Y2IrNiAl (Imm2)

The starting structure is a calculated one from the Open Quantum Materials Database.

How was it computed?
The geometry is from r2SCAN (our DFT code, 500 eV cutoff) under symmetry constraints. Values from PBEsol (our DFT code), the machine-learned potential SevenNet-l3i5 and the hybrid HSE12s (our DFT code) follow a separate relaxation.

Computing times, on virtual CPUs of a shared Intel Xeon server
Method | k-points | One run
r2SCAN (our DFT code) | 11×11×11 | 2 min on 2 CPUs
r2SCAN (VASP) | 11×11×11 | not given
PBEsol (our DFT code) | 11×11×11 | 2.7 min on 1 CPU
OFR2 (VASP) | 11×11×11 | not given
r2SCAN (our DFT code, second run) | 11×11×11 | 93 s on 2 CPUs
HSE12s (our DFT code) | 10×10×10 | 2.3 min on 8 CPUs
HSE06 (our DFT code) | 10×10×10 | 2.1 min on 8 CPUs
SevenNet-l3i5 | n/a | under 1 s on 1 CPU
One run is the wall time to compute the 5-atom cell from scratch, at fixed geometry with those k-points, plus any analysis of its bands, orbitals and charges, which differs between methods.

The properties listed below are for a state with no moment on Ni. HSE12s tends to make a metal's bands too wide and its moments too large, so a GGA is often nearer to measurement. HSE12s is a refit of the screened hybrid HSE06, with more exact exchange of half the range. The density of states is a broadened average over interpolated bands, and can be 20% or more from the value at the Fermi level itself. The k-mesh alone can make changes of about 3% in the density of states, so its trend here is hardly resolved.

Where are the atoms?
data_Y2IrNiAl
_symmetry_space_group_name_H-M 'Imm2'
_symmetry_Int_Tables_number 44
_cell_length_a 4.147
_cell_length_b 8.464
_cell_length_c 5.54
_cell_angle_alpha 90
_cell_angle_beta 90
_cell_angle_gamma 90
loop_
_atom_site_label
_atom_site_fract_x
_atom_site_fract_y
_atom_site_fract_z
Al1 0 0.5 0.4981
Ni1 0 0 0.7467
Y1 0 0.2998 0.9982
Ir1 0 0 0.2732

What does the calculation predict?
Formation energy (eV/atom): r2SCAN gives −0.779, PBEsol gives −0.724, SevenNet-l3i5 gives −0.773
Bulk modulus (GPa): PBEsol gives 116, SevenNet-l3i5 gives 100
Density of states within 0.4 eV of E_F (states/eV per atom): r2SCAN gives 0.69, PBEsol gives 0.74, HSE12s gives 0.55
Shear modulus (GPa): PBEsol gives 41, SevenNet-l3i5 gives 27

What is known of its stability?
At 0 K, PBEsol finds no imaginary vibration at the zone centre.